Crystal record: In3Sc5N8 (P3m1)

This crystal was built from In3Ga5N8 (P3m1; itself made from GaN by substitution) by replacing Ga by Sc.

How was it computed?
We optimised the atoms and lattice with plane-wave r2SCAN in VASP, keeping the symmetry. We then ran the hybrid HSE06 (VASP) on the result. For comparison we relaxed it with PBEsol (VASP).

Computing times, on virtual CPUs of a shared Intel Xeon server
Method | k-points | One run
r2SCAN (VASP) | 8×8×1 | 7.3 min on 1 CPU
PBEsol (VASP) | 8×8×1 | 3.8 min on 1 CPU
HSE06 (VASP) | 5×5×1 | 9.8 min on 8 CPUs
One run is the wall time to compute the 16-atom cell from scratch, at fixed geometry with those k-points, plus any analysis of its bands, orbitals and charges, which differs between methods.

The cell's proportions changed by 33% as it relaxed.

What does the calculation predict?
Method | Band gap (eV) | Formation energy (eV/atom) | Volume per atom (Å³) | Harmonic-mean electron mass (m_e)
r2SCAN | 1.25 | −1.296 | 13.99 | 0.222
HSE06 | 1.85 | n/a | n/a | n/a
PBEsol | 0.90 | −1.167 | 13.75 | 0.192

In r2SCAN the gap is direct; the valence edge is mainly N p; the conduction edge is mainly In s and N s. mBJ in the program VASP has no result, as it failed a test of convergence.

What is known of its stability?
At 0 K, the machine-learned potential PET-OMAD-S+D3(BJ) finds no imaginary vibration in a supercell of 64 atoms.

Where are the atoms?
The crystal is trigonal (P3m1). Its primitive cell in extended XYZ format, in Å:
16
Lattice="3.7375 0 0 -1.8687 3.2368 0 0 0 18.4974" pbc="T T T"
N 1.869 1.079 4.297
N 0 2.158 2.037
N 1.869 1.079 8.868
N 0 2.158 6.489
N 1.869 1.079 13.633
N 0 2.158 11.299
N 1.869 1.079 18.343
N 0 2.158 15.961
Sc 1.869 1.079 2.047
Sc 0 2.158 4.287
Sc 1.869 1.079 6.543
Sc 0 2.158 13.634
Sc 0 2.158 18.285
In 0 2.158 8.868
In 1.869 1.079 11.287
In 1.869 1.079 15.974